Crystal record: Al2Ge3 (Fmmm)

This crystal was modelled from Mg2C3 (C2/m) by replacing C by Ge, then replacing Mg by Al.

How was it computed?
Quantum ESPRESSO relaxed the cell in PBEsol, with GBRV 1.5 ultrasoft PBEsol pseudopotentials, cutoffs of 45 Ry for the orbitals and 360 Ry for the density, and Gaussian smearing of 0.1 eV. A copy was also relaxed with the hybrid HSE06 (our DFT code), r2SCAN (our DFT code) and the hybrid HSE12s (our DFT code).

Computing times, on virtual CPUs of a shared Intel Xeon server
Method | k-points | One run
PBEsol (Quantum ESPRESSO) | 12×12×5 | not given
TM (VASP) | 12×12×5 | not given
r2SCAN (our DFT code) | 12×12×5 | 88 s on 1 CPU
HSE06 (our DFT code) | 10×10×4 | 2.9 min on 6 CPUs
HSE12s (our DFT code) | 10×10×4 | 2.2 min on 8 CPUs
One run is the wall time to compute the 5-atom cell from scratch, at fixed geometry with those k-points, plus any analysis of its bands, orbitals and charges, which differs between methods.

A machine-learned potential finds that this structure, once disturbed, distorts and gains at least 23 meV per atom. The relaxed crystal lies within 0.1 Å of the higher symmetry I4/mmm. In a test of crystals so near a higher symmetry, about one in twenty had stopped over 1 meV per atom short of its minimum. HSE06 tends to make a metal's bands too wide and its moments too large, so a GGA is often nearer to measurement. HSE12s tends to make a metal's bands too wide and its moments too large, so a GGA is often nearer to measurement. HSE12s is a refit of the screened hybrid HSE06, with more exact exchange of half the range. The density of states is a broadened average over interpolated bands, and can be 20% or more from the value at the Fermi level itself.

Where are the atoms?
The crystal is orthorhombic (Fmmm). Its primitive cell in JSON:
{"lattice_angstrom": [[2.4387, -2.4443, -0.2513], [2.4387, 2.4443, -0.2513], [-1.6964, 0.0, 7.4551]], "species": ["Ge", "Ge", "Ge", "Al", "Al"], "fractional": [[0.0, 0.0, 0.0], [0.1961, 0.1961, 0.3922], [0.8039, 0.8039, 0.6078], [0.4003, 0.4003, 0.8007], [0.5997, 0.5997, 0.1993]]}

What does the calculation predict?
Method | Formation energy (eV/atom) | Volume per atom (Å³) | Density of states at E_F (states/eV per atom)
PBEsol | 0.156 | 17.36 | 0.45
HSE06 | 0.279 | 17.74 | 0.37
r2SCAN | 0.342 | 17.52 | 0.40
HSE12s | n/a | 17.69 | 0.37

It has no band gap in PBEsol. It has none in HSE06 or HSE12s either. The machine-learned potential PET-OMat-S has no result, as it relaxes the crystal to another structure.

What is known of its stability?
At 0 K, r2SCAN finds almost no stiffness against one strain. In PBEsol it is unstable against its elements.